Relaxed structures: MgZn2Se3

In MgZn2Se3, a fraction x of the Zn atoms was replaced by Cd. Every composition used one cell of 12 atoms with 4 of these sites, and the atoms and the lattice relaxed.

MgZn2Se3 (Cmc21), relaxed in PBEsol:
{"group": "Cmc2_1", "cell": {"a": 12.176, "b": 7.03, "c": 6.617}, "sites": [["Mg", "4a", 0, 0.1703, 0.4998], ["Se", "4a", 0, 0.1799, 0.8883], ["Se", "8b", 0.1734, 0.3399, 0.3709], ["Zn", "8b", 0.1688, 0.3355, 0.0012]]}

Mg2Zn3CdSe6 (P1), relaxed in r2SCAN:
12
Lattice="6.1935 -3.5748 0.0013 6.1936 3.5751 0.0017 0.0016 0.0004 6.7407" pbc="T T T"
Mg 6.16 -2.379 0.002
Se 8.332 -1.15 0.705
Se 6.197 2.298 0.786
Se 4.056 -1.147 0.894
Zn 4.103 -1.177 3.363
Cd 8.282 -1.178 3.359
Mg 6.193 2.357 3.358
Se 6.073 -2.378 4.173
Se 4.183 1.084 4.279
Se 8.322 1.293 4.28
Zn 4.145 1.159 6.74
Zn 8.287 1.222 6.741

MgZnCdSe3 (P21), relaxed in r2SCAN:
{"group": "P2_1", "cell": {"a": 7.247, "b": 6.815, "c": 7.249, "beta": 119.98}, "sites": [["Cd", "2a", 0.1729, 0.5, 0.6696], ["Mg", "2a", 0.1702, 0.0011, 0.0054], ["Se", "2a", 0.1774, 0.3783, 0.0202], ["Se", "2a", 0.1856, 0.8903, 0.6745], ["Se", "2a", 0.4914, 0.8622, 0.3438], ["Zn", "2a", 0.4981, 0.5002, 0.3381]]}

Mg2ZnCd3Se6 (P1), relaxed in r2SCAN:
12
Lattice="6.3575 -3.6707 -0.0024 6.3565 3.6689 -0.0019 -0.0024 0.0005 6.916" pbc="T T T"
Cd 4.255 1.235 0.006
Zn 8.466 1.232 0.001
Se 4.171 -1.321 0.783
Se 8.425 -1.112 0.783
Se 6.485 2.438 0.866
Cd 4.206 -1.26 3.442
Cd 8.458 -1.186 3.441
Mg 6.392 2.438 3.443
Se 6.354 -2.511 4.34
Se 4.286 1.25 4.26
Se 8.418 1.252 4.453
Mg 6.357 -2.462 6.909

MgCd2Se3 (Cmc21), relaxed in PBEsol:
{"group": "Cmc2_1", "cell": {"a": 12.802, "b": 7.392, "c": 6.96}, "sites": [["Cd", "8b", 0.1658, 0.3317, 0.0005], ["Mg", "4a", 0, 0.1655, 0.5013], ["Se", "4a", 0, 0.1597, 0.8709], ["Se", "8b", 0.1636, 0.331, 0.3795]]}
